Mg2HfSbO6 (R3)

This crystal was built from Mg2HfBiO6 (R3) by replacing Bi by Sb.

How was it computed?
We optimised the atoms and lattice with plane-wave r2SCAN in VASP, keeping the symmetry. For comparison we relaxed it with the machine-learned potential SevenNet-0.

Computing times, on virtual CPUs of a shared Intel Xeon server
Method | k-points | One run
r2SCAN (VASP) | 7×7×7 | not given
r2SCAN (GPAW) | 7×7×7 | 5.5 min on 8 CPUs
r2SCAN+rVV10 (VASP) | 7×7×7 | not given
rMS-RPBEl (VASP) | 7×7×7 | not given
SevenNet-0 | n/a | under 1 s on 1 CPU
One run is the wall time to compute the 10-atom cell from scratch, at fixed geometry with those k-points, plus any analysis of its bands, orbitals and charges, which differs between methods.

A machine-learned potential finds that this structure, once disturbed, distorts and gains at least 36 meV per atom. The density of states is a broadened average over interpolated bands, and can be 20% or more from the value at the Fermi level itself. A review of the runs doubts the density of states, as the average over energy may be far from the value at the Fermi level itself, and can even change the other way.

What does the calculation predict?
Property | Method and value
Formation energy (eV/atom) | r2SCAN gives −2.731, SevenNet-0 gives −2.509
Volume per atom (Å³) | r2SCAN gives 11.49, SevenNet-0 gives 12.03
Bulk modulus (GPa) | SevenNet-0 gives 139
Density of states at E_F (states/eV per atom) | r2SCAN gives 0.43

It has no band gap in r2SCAN, and the states at the Fermi level are mainly O p and Sb s. The hybrid HSE06 in the program VASP has no result, as it failed a test of convergence.

What is known of its stability?
At 0 K, SevenNet-0 finds it unstable, with imaginary vibration in a supercell of 80 atoms (down to 359i cm⁻¹).

Where are the atoms?
The crystal is trigonal (R3). Its primitive cell in JSON:
{"lattice_angstrom": [[2.6479, 1.5288, 4.7301], [-2.6479, 1.5288, 4.7301], [0.0, -3.0575, 4.7301]], "species": ["O", "O", "O", "O", "O", "O", "Mg", "Mg", "Hf", "Sb"], "fractional": [[0.5908, 0.1974, 0.8865], [0.1974, 0.8865, 0.5908], [0.8865, 0.5908, 0.1974], [0.0922, 0.3997, 0.6835], [0.3997, 0.6835, 0.0922], [0.6835, 0.0922, 0.3997], [0.7851, 0.7851, 0.7851], [0.285, 0.285, 0.285], [0.4942, 0.4942, 0.4942], [0.995, 0.995, 0.995]]}